Relaxed structures: CdZn5S4Se2

Hydrostatic pressure was applied to CdZn5S4Se2. The atoms and the lattice relaxed at each pressure.

CdZn5S4Se2 (P3m1), relaxed in WC (GPAW):
{"group": "P3m1", "cell": {"a": 3.897, "c": 19.228}, "sites": [["Cd", "1a", 0, 0, 0.4983], ["S", "1b", "1/3", "2/3", 0.2879], ["S", "1b", "1/3", "2/3", 0.9579], ["S", "1c", "2/3", "1/3", 0.445], ["S", "1c", "2/3", "1/3", 0.8], ["Se", "1a", 0, 0, 0.1221], ["Se", "1a", 0, 0, 0.634], ["Zn", "1a", 0, 0, 0.9952], ["Zn", "1b", "1/3", "2/3", 0.1677], ["Zn", "1b", "1/3", "2/3", 0.8372], ["Zn", "1c", "2/3", "1/3", 0.3248], ["Zn", "1c", "2/3", "1/3", 0.6798]]}

CdZn5S4Se2 (P3m1), at 0.5 GPa, relaxed in r2SCAN (our DFT code):
{"group": "P3m1", "cell": {"a": 3.914, "c": 19.323}, "sites": [["Cd", "1a", 0, 0, 0.4985], ["S", "1b", "1/3", "2/3", 0.2875], ["S", "1b", "1/3", "2/3", 0.958], ["S", "1c", "2/3", "1/3", 0.4446], ["S", "1c", "2/3", "1/3", 0.8001], ["Se", "1a", 0, 0, 0.122], ["Se", "1a", 0, 0, 0.6344], ["Zn", "1a", 0, 0, 0.9954], ["Zn", "1b", "1/3", "2/3", 0.1674], ["Zn", "1b", "1/3", "2/3", 0.8374], ["Zn", "1c", "2/3", "1/3", 0.3246], ["Zn", "1c", "2/3", "1/3", 0.68]]}

CdZn5S4Se2 (P3m1), at 0.5 GPa, relaxed in PBEsol (our DFT code):
{"group": "P3m1", "cell": {"a": 3.889, "c": 19.194}, "sites": [["Cd", "1a", 0, 0, 0.4984], ["S", "1b", "1/3", "2/3", 0.2878], ["S", "1b", "1/3", "2/3", 0.958], ["S", "1c", "2/3", "1/3", 0.4449], ["S", "1c", "2/3", "1/3", 0.8001], ["Se", "1a", 0, 0, 0.122], ["Se", "1a", 0, 0, 0.6341], ["Zn", "1a", 0, 0, 0.9951], ["Zn", "1b", "1/3", "2/3", 0.1677], ["Zn", "1b", "1/3", "2/3", 0.8372], ["Zn", "1c", "2/3", "1/3", 0.3247], ["Zn", "1c", "2/3", "1/3", 0.6799]]}

CdZn5S4Se2 (P3m1), at 0.5 GPa, relaxed in WC (GPAW):
{"group": "P3m1", "cell": {"a": 3.888, "c": 19.188}, "sites": [["Cd", "1a", 0, 0, 0.4984], ["S", "1b", "1/3", "2/3", 0.2879], ["S", "1b", "1/3", "2/3", 0.958], ["S", "1c", "2/3", "1/3", 0.445], ["S", "1c", "2/3", "1/3", 0.8001], ["Se", "1a", 0, 0, 0.122], ["Se", "1a", 0, 0, 0.634], ["Zn", "1a", 0, 0, 0.9951], ["Zn", "1b", "1/3", "2/3", 0.1677], ["Zn", "1b", "1/3", "2/3", 0.8372], ["Zn", "1c", "2/3", "1/3", 0.3248], ["Zn", "1c", "2/3", "1/3", 0.6799]]}

CdZn5S4Se2 (P3m1), at 0.5 GPa, relaxed in LDA (CP2K):
{"group": "P3m1", "cell": {"a": 3.857, "c": 19.051}, "sites": [["Cd", "1a", 0, 0, 0.499], ["S", "1b", "1/3", "2/3", 0.2876], ["S", "1b", "1/3", "2/3", 0.958], ["S", "1c", "2/3", "1/3", 0.4443], ["S", "1c", "2/3", "1/3", 0.8004], ["Se", "1a", 0, 0, 0.1218], ["Se", "1a", 0, 0, 0.6345], ["Zn", "1a", 0, 0, 0.995], ["Zn", "1b", "1/3", "2/3", 0.1676], ["Zn", "1b", "1/3", "2/3", 0.8374], ["Zn", "1c", "2/3", "1/3", 0.3242], ["Zn", "1c", "2/3", "1/3", 0.6803]]}

CdZn5S4Se2 (P3m1), at 1 GPa, relaxed in r2SCAN (our DFT code):
{"group": "P3m1", "cell": {"a": 3.905, "c": 19.283}, "sites": [["Cd", "1a", 0, 0, 0.4986], ["S", "1b", "1/3", "2/3", 0.2875], ["S", "1b", "1/3", "2/3", 0.958], ["S", "1c", "2/3", "1/3", 0.4446], ["S", "1c", "2/3", "1/3", 0.8001], ["Se", "1a", 0, 0, 0.122], ["Se", "1a", 0, 0, 0.6345], ["Zn", "1a", 0, 0, 0.9953], ["Zn", "1b", "1/3", "2/3", 0.1674], ["Zn", "1b", "1/3", "2/3", 0.8374], ["Zn", "1c", "2/3", "1/3", 0.3245], ["Zn", "1c", "2/3", "1/3", 0.6801]]}

CdZn5S4Se2 (P3m1), at 1 GPa, relaxed in PBEsol (our DFT code):
{"group": "P3m1", "cell": {"a": 3.88, "c": 19.154}, "sites": [["Cd", "1a", 0, 0, 0.4985], ["S", "1b", "1/3", "2/3", 0.2878], ["S", "1b", "1/3", "2/3", 0.958], ["S", "1c", "2/3", "1/3", 0.4449], ["S", "1c", "2/3", "1/3", 0.8001], ["Se", "1a", 0, 0, 0.1219], ["Se", "1a", 0, 0, 0.6341], ["Zn", "1a", 0, 0, 0.9951], ["Zn", "1b", "1/3", "2/3", 0.1677], ["Zn", "1b", "1/3", "2/3", 0.8372], ["Zn", "1c", "2/3", "1/3", 0.3247], ["Zn", "1c", "2/3", "1/3", 0.68]]}

CdZn5S4Se2 (P3m1), at 1 GPa, relaxed in WC (GPAW):
{"group": "P3m1", "cell": {"a": 3.879, "c": 19.149}, "sites": [["Cd", "1a", 0, 0, 0.4985], ["S", "1b", "1/3", "2/3", 0.2879], ["S", "1b", "1/3", "2/3", 0.958], ["S", "1c", "2/3", "1/3", 0.4449], ["S", "1c", "2/3", "1/3", 0.8001], ["Se", "1a", 0, 0, 0.1219], ["Se", "1a", 0, 0, 0.6341], ["Zn", "1a", 0, 0, 0.9951], ["Zn", "1b", "1/3", "2/3", 0.1677], ["Zn", "1b", "1/3", "2/3", 0.8372], ["Zn", "1c", "2/3", "1/3", 0.3247], ["Zn", "1c", "2/3", "1/3", 0.6799]]}

CdZn5S4Se2 (P3m1), at 1 GPa, relaxed in LDA (CP2K):
{"group": "P3m1", "cell": {"a": 3.848, "c": 19.015}, "sites": [["Cd", "1a", 0, 0, 0.499], ["S", "1b", "1/3", "2/3", 0.2876], ["S", "1b", "1/3", "2/3", 0.958], ["S", "1c", "2/3", "1/3", 0.4442], ["S", "1c", "2/3", "1/3", 0.8004], ["Se", "1a", 0, 0, 0.1218], ["Se", "1a", 0, 0, 0.6346], ["Zn", "1a", 0, 0, 0.995], ["Zn", "1b", "1/3", "2/3", 0.1676], ["Zn", "1b", "1/3", "2/3", 0.8374], ["Zn", "1c", "2/3", "1/3", 0.3242], ["Zn", "1c", "2/3", "1/3", 0.6803]]}

CdZn5S4Se2 (P3m1), at 2 GPa, relaxed in r2SCAN (our DFT code):
{"group": "P3m1", "cell": {"a": 3.887, "c": 19.208}, "sites": [["Cd", "1a", 0, 0, 0.4988], ["S", "1b", "1/3", "2/3", 0.2875], ["S", "1b", "1/3", "2/3", 0.958], ["S", "1c", "2/3", "1/3", 0.4445], ["S", "1c", "2/3", "1/3", 0.8002], ["Se", "1a", 0, 0, 0.1219], ["Se", "1a", 0, 0, 0.6345], ["Zn", "1a", 0, 0, 0.9953], ["Zn", "1b", "1/3", "2/3", 0.1674], ["Zn", "1b", "1/3", "2/3", 0.8374], ["Zn", "1c", "2/3", "1/3", 0.3244], ["Zn", "1c", "2/3", "1/3", 0.6802]]}

CdZn5S4Se2 (P3m1), at 2 GPa, relaxed in PBEsol (our DFT code):
{"group": "P3m1", "cell": {"a": 3.862, "c": 19.079}, "sites": [["Cd", "1a", 0, 0, 0.4987], ["S", "1b", "1/3", "2/3", 0.2878], ["S", "1b", "1/3", "2/3", 0.958], ["S", "1c", "2/3", "1/3", 0.4447], ["S", "1c", "2/3", "1/3", 0.8002], ["Se", "1a", 0, 0, 0.1218], ["Se", "1a", 0, 0, 0.6341], ["Zn", "1a", 0, 0, 0.995], ["Zn", "1b", "1/3", "2/3", 0.1677], ["Zn", "1b", "1/3", "2/3", 0.8373], ["Zn", "1c", "2/3", "1/3", 0.3245], ["Zn", "1c", "2/3", "1/3", 0.6801]]}

CdZn5S4Se2 (P3m1), at 2 GPa, relaxed in WC (GPAW):
{"group": "P3m1", "cell": {"a": 3.861, "c": 19.075}, "sites": [["Cd", "1a", 0, 0, 0.4987], ["S", "1b", "1/3", "2/3", 0.2879], ["S", "1b", "1/3", "2/3", 0.958], ["S", "1c", "2/3", "1/3", 0.4448], ["S", "1c", "2/3", "1/3", 0.8002], ["Se", "1a", 0, 0, 0.1218], ["Se", "1a", 0, 0, 0.6341], ["Zn", "1a", 0, 0, 0.995], ["Zn", "1b", "1/3", "2/3", 0.1677], ["Zn", "1b", "1/3", "2/3", 0.8372], ["Zn", "1c", "2/3", "1/3", 0.3246], ["Zn", "1c", "2/3", "1/3", 0.6801]]}

CdZn5S4Se2 (P3m1), at 2 GPa, relaxed in LDA (CP2K):
{"group": "P3m1", "cell": {"a": 3.832, "c": 18.947}, "sites": [["Cd", "1a", 0, 0, 0.4992], ["S", "1b", "1/3", "2/3", 0.2876], ["S", "1b", "1/3", "2/3", 0.958], ["S", "1c", "2/3", "1/3", 0.4441], ["S", "1c", "2/3", "1/3", 0.8005], ["Se", "1a", 0, 0, 0.1217], ["Se", "1a", 0, 0, 0.6346], ["Zn", "1a", 0, 0, 0.9949], ["Zn", "1b", "1/3", "2/3", 0.1676], ["Zn", "1b", "1/3", "2/3", 0.8374], ["Zn", "1c", "2/3", "1/3", 0.3241], ["Zn", "1c", "2/3", "1/3", 0.6804]]}
